Relaxed structures: Ga5AlN3P3

In Ga5AlN3P3, one N atom in 12 (next to 4 Ga) was replaced by C or O. All runs used one cell of 48 atoms, in which the atoms and the lattice relaxed.

C substituting for N (next to 4 Ga) in Ga5AlN3P3 (P3m1), 1 in 12, relaxed in r2SCAN:
{"group": "P3m1", "cell": {"a": 6.972, "c": 17.468}, "sites": [["Al", "1c", "2/3", "1/3", 0.8313], ["Al", "3d", 0.1663, 0.3326, 0.8309], ["C", "1a", 0, 0, 0.4663], ["Ga", "1a", 0, 0, 0.3544], ["Ga", "1a", 0, 0, 0.6903], ["Ga", "1a", 0, 0, 0.9699], ["Ga", "1c", "2/3", "1/3", 0.1635], ["Ga", "1c", "2/3", "1/3", 0.497], ["Ga", "3d", 0, 0.5, 0.6917], ["Ga", "3d", 0.0018, 0.5009, 0.3551], ["Ga", "3d", 0.1632, 0.3265, 0.4972], ["Ga", "3d", 0.1675, 0.3349, 0.1623], ["Ga", "3d", 0.5001, 0.0002, 0.9694], ["N", "1a", 0, 0, 0.8036], ["N", "1c", "2/3", "1/3", 0.9389], ["N", "3d", 0.0007, 0.5004, 0.4662], ["N", "3d", 0.1666, 0.3332, 0.9388], ["N", "3d", 0.5005, 0.0009, 0.8044], ["P", "1a", 0, 0, 0.1058], ["P", "1c", "2/3", "1/3", 0.2965], ["P", "1c", "2/3", "1/3", 0.6335], ["P", "3d", 0.1667, 0.3334, 0.2943], ["P", "3d", 0.1678, 0.3355, 0.6342], ["P", "3d", 0.5006, 0.0011, 0.1052]]}

C substituting for N (next to 4 Ga) in Ga5AlN3P3 (P3m1), 1 in 12, relaxed in PBEsol:
{"group": "P3m1", "cell": {"a": 6.954, "c": 17.467}, "sites": [["Al", "1c", "2/3", "1/3", 0.831], ["Al", "3d", 0.1663, 0.3325, 0.8305], ["C", "1a", 0, 0, 0.4667], ["Ga", "1a", 0, 0, 0.3548], ["Ga", "1a", 0, 0, 0.6904], ["Ga", "1a", 0, 0, 0.9697], ["Ga", "1c", "2/3", "1/3", 0.1639], ["Ga", "1c", "2/3", "1/3", 0.497], ["Ga", "3d", 0, 0.5, 0.692], ["Ga", "3d", 0.0021, 0.501, 0.3555], ["Ga", "3d", 0.1633, 0.3266, 0.4971], ["Ga", "3d", 0.1676, 0.3352, 0.1625], ["Ga", "3d", 0.5001, 0.0002, 0.9691], ["N", "1a", 0, 0, 0.8037], ["N", "1c", "2/3", "1/3", 0.939], ["N", "3d", 0.001, 0.5005, 0.4667], ["N", "3d", 0.1666, 0.3332, 0.9388], ["N", "3d", 0.5005, 0.0009, 0.8046], ["P", "1a", 0, 0, 0.1055], ["P", "1c", "2/3", "1/3", 0.2966], ["P", "1c", "2/3", "1/3", 0.6333], ["P", "3d", 0.1666, 0.3332, 0.2942], ["P", "3d", 0.1678, 0.3357, 0.6338], ["P", "3d", 0.5007, 0.0015, 0.1047]]}

C substituting for N (next to 4 Ga) in Ga5AlN3P3 (P3m1), 1 in 12, relaxed in r2SCAN+rVV10:
{"group": "P3m1", "cell": {"a": 6.952, "c": 17.439}, "sites": [["Al", "1c", "2/3", "1/3", 0.8312], ["Al", "3d", 0.1663, 0.3326, 0.8308], ["C", "1a", 0, 0, 0.4665], ["Ga", "1a", 0, 0, 0.3545], ["Ga", "1a", 0, 0, 0.6903], ["Ga", "1a", 0, 0, 0.9699], ["Ga", "1c", "2/3", "1/3", 0.1637], ["Ga", "1c", "2/3", "1/3", 0.497], ["Ga", "3d", 0.0019, 0.5009, 0.3553], ["Ga", "3d", 0.1634, 0.3267, 0.4972], ["Ga", "3d", 0.1675, 0.335, 0.1624], ["Ga", "3d", 0.5, 0, 0.6918], ["Ga", "3d", 0.5001, 0.0002, 0.9693], ["N", "1a", 0, 0, 0.8036], ["N", "1c", "2/3", "1/3", 0.9389], ["N", "3d", 0.0009, 0.5004, 0.4664], ["N", "3d", 0.1666, 0.3332, 0.9388], ["N", "3d", 0.5005, 0.0009, 0.8045], ["P", "1a", 0, 0, 0.1057], ["P", "1c", "2/3", "1/3", 0.2965], ["P", "1c", "2/3", "1/3", 0.6333], ["P", "3d", 0.1667, 0.3334, 0.2942], ["P", "3d", 0.1678, 0.3356, 0.634], ["P", "3d", 0.5006, 0.0013, 0.105]]}

O substituting for N (next to 4 Ga) in Ga5AlN3P3 (P3m1), 1 in 12, relaxed in r2SCAN:
{"group": "P3m1", "cell": {"a": 7.048, "c": 17.301}, "sites": [["Al", "1c", "2/3", "1/3", 0.8312], ["Al", "3d", 0.1668, 0.3336, 0.8312], ["Ga", "1a", 0, 0, 0.351], ["Ga", "1a", 0, 0, 0.6896], ["Ga", "1a", 0, 0, 0.9706], ["Ga", "1c", "2/3", "1/3", 0.1617], ["Ga", "1c", "2/3", "1/3", 0.4981], ["Ga", "3d", 0, 0.5, 0.9706], ["Ga", "3d", 0.0001, 0.5001, 0.6899], ["Ga", "3d", 0.1666, 0.3332, 0.1618], ["Ga", "3d", 0.1749, 0.3497, 0.4978], ["Ga", "3d", 0.5004, 0.0008, 0.3525], ["N", "1a", 0, 0, 0.803], ["N", "1c", "2/3", "1/3", 0.9394], ["N", "3d", 0, 0.5, 0.8034], ["N", "3d", 0.0013, 0.5006, 0.466], ["N", "3d", 0.1667, 0.3333, 0.9394], ["O", "1a", 0, 0, 0.4647], ["P", "1a", 0, 0, 0.1072], ["P", "1c", "2/3", "1/3", 0.297], ["P", "1c", "2/3", "1/3", 0.6341], ["P", "3d", 0.0001, 0.5001, 0.1073], ["P", "3d", 0.1666, 0.3332, 0.6336], ["P", "3d", 0.1672, 0.3343, 0.2974]]}

O substituting for N (next to 4 Ga) in Ga5AlN3P3 (P3m1), 1 in 12, relaxed in PBEsol:
{"group": "P3m1", "cell": {"a": 7.034, "c": 17.288}, "sites": [["Al", "1c", "2/3", "1/3", 0.8309], ["Al", "3d", 0.1668, 0.3336, 0.8308], ["Ga", "1a", 0, 0, 0.3513], ["Ga", "1a", 0, 0, 0.6898], ["Ga", "1a", 0, 0, 0.9703], ["Ga", "1c", "2/3", "1/3", 0.1616], ["Ga", "1c", "2/3", "1/3", 0.498], ["Ga", "3d", 0.0001, 0.5, 0.9703], ["Ga", "3d", 0.0001, 0.5001, 0.6901], ["Ga", "3d", 0.1665, 0.3331, 0.162], ["Ga", "3d", 0.1747, 0.3493, 0.4977], ["Ga", "3d", 0.5005, 0.001, 0.3528], ["N", "1a", 0, 0, 0.8033], ["N", "1c", "2/3", "1/3", 0.9396], ["N", "3d", 0, 0.5, 0.8036], ["N", "3d", 0.0008, 0.5004, 0.4663], ["N", "3d", 0.1667, 0.3333, 0.9395], ["O", "1a", 0, 0, 0.4655], ["P", "1a", 0, 0, 0.1069], ["P", "1c", "2/3", "1/3", 0.2966], ["P", "1c", "2/3", "1/3", 0.634], ["P", "3d", 0.0003, 0.5001, 0.107], ["P", "3d", 0.1666, 0.3332, 0.6334], ["P", "3d", 0.1672, 0.3345, 0.2973]]}

O substituting for N (next to 4 Ga) in Ga5AlN3P3 (P3m1), 1 in 12, relaxed in r2SCAN+rVV10:
{"group": "P3m1", "cell": {"a": 7.027, "c": 17.269}, "sites": [["Al", "1c", "2/3", "1/3", 0.8311], ["Al", "3d", 0.1668, 0.3336, 0.8311], ["Ga", "1a", 0, 0, 0.3512], ["Ga", "1a", 0, 0, 0.6897], ["Ga", "1a", 0, 0, 0.9705], ["Ga", "1c", "2/3", "1/3", 0.1617], ["Ga", "1c", "2/3", "1/3", 0.498], ["Ga", "3d", 0.0001, 0.5, 0.9706], ["Ga", "3d", 0.0002, 0.5001, 0.6899], ["Ga", "3d", 0.1666, 0.3331, 0.162], ["Ga", "3d", 0.1745, 0.3491, 0.4978], ["Ga", "3d", 0.5004, 0.0009, 0.3527], ["N", "1a", 0, 0, 0.8031], ["N", "1c", "2/3", "1/3", 0.9394], ["N", "3d", 0, 0.5, 0.8035], ["N", "3d", 0.001, 0.5005, 0.4661], ["N", "3d", 0.1667, 0.3333, 0.9394], ["O", "1a", 0, 0, 0.465], ["P", "1a", 0, 0, 0.1071], ["P", "1c", "2/3", "1/3", 0.2968], ["P", "1c", "2/3", "1/3", 0.634], ["P", "3d", 0.0002, 0.5001, 0.1071], ["P", "3d", 0.1666, 0.3331, 0.6334], ["P", "3d", 0.1672, 0.3343, 0.2973]]}
